Relaxed structures: Ag2IBr

Films of Ag2IBr with (100) faces were cut to different thicknesses. Each has the bulk's composition, and bare surfaces. Indices refer to the conventional cell of the ordered crystal (P4/nmm). On the cubic axes of the simpler crystal in which I and Br aren't told apart, (100) is of the type {110}. The in-plane lattice was held at the bulk's, and all atoms relaxed.

The (100) surface of Ag2IBr (P4/nmm), 4.3 Å film, relaxed in PBE (Quantum ESPRESSO):
8
Lattice="4.2783 0 0 0 11.8715 0 0 0 15.1391" pbc="T T F"
I 1.07 11.772 5.278
Ag 1.07 9.187 6.345
Br 3.209 7.975 7.23
Ag 3.209 10.908 7.227
Ag 1.07 0.963 7.913
Br 1.07 3.896 7.909
Ag 3.209 2.685 8.794
I 3.209 0.1 9.861

The (100) surface of Ag2IBr (P4/nmm), 6.4 Å film, relaxed in PBE (Quantum ESPRESSO):
12
Lattice="4.2783 0 0 0 11.8715 0 0 0 17.2783" pbc="T T F"
Br 1.07 4.738 5.426
Ag 1.07 7.12 6.501
I 1.07 9.829 6.557
Ag 1.07 2.902 7.158
I 3.209 1.399 8.639
Ag 3.209 4.172 8.639
Br 3.209 6.677 8.639
Ag 3.209 9.831 8.639
Ag 1.07 2.902 10.121
I 1.07 9.829 10.722
Ag 1.07 7.12 10.777
Br 1.07 4.738 11.852

The (100) surface of Ag2IBr (P4/nmm), 8.6 Å film, relaxed in PBE (Quantum ESPRESSO):
16
Lattice="4.2783 0 0 0 11.8715 0 0 0 19.4174" pbc="T T F"
I 1.07 10.188 5.511
Br 1.07 4.845 5.643
Ag 3.209 5.585 7.047
Ag 3.209 11.209 6.994
Ag 1.07 3.462 7.872
Ag 1.07 9.292 8.118
I 3.209 1.64 8.541
Br 3.209 7.568 8.779
Br 1.07 4.304 10.639
I 1.07 10.231 10.876
Ag 3.209 2.58 11.299
Ag 3.209 8.41 11.546
Ag 1.07 0.663 12.424
Ag 1.07 6.287 12.371
Br 3.209 7.026 13.775
I 3.209 1.684 13.907
